Relaxed structures: Co2NiCu

Superlattices of Co2NiCu and Co2PtCu were built with (001) interfaces. Each has n planes of Ni and then n of Pt, and n was varied. Indices refer to the conventional cell of the ordered crystal (P2/m). On the hexagonal axes of the simpler crystal in which Ni and Cu aren't told apart, (001) is of the type {0001}. Each stands free: its atoms and lattice relaxed, so the two kinds of layer share one in-plane lattice. The two pure crystals are given unstrained, in the same structure.

Co4NiPtCu2 (P2/m), 2 + 2 superlattice, spin-polarized, relaxed in PBEsol (VASP):
{"group": "P2/m", "cell": {"a": 4.309, "b": 2.556, "c": 16.562, "beta": 94.03}, "sites": [["Co", "1a", 0, 0, 0], ["Co", "1e", 0.5, 0.5, 0], ["Co", "1f", 0, 0.5, 0.5], ["Co", "1g", 0.5, 0, 0.5], ["Co", "2m", 0.2482, 0, 0.7587], ["Co", "2n", 0.24, 0.5, 0.243], ["Cu", "2m", 0.1243, 0, 0.3718], ["Cu", "2m", 0.3729, 0, 0.1217], ["Ni", "2n", 0.1269, 0.5, 0.8793], ["Pt", "2n", 0.3758, 0.5, 0.6293]]}
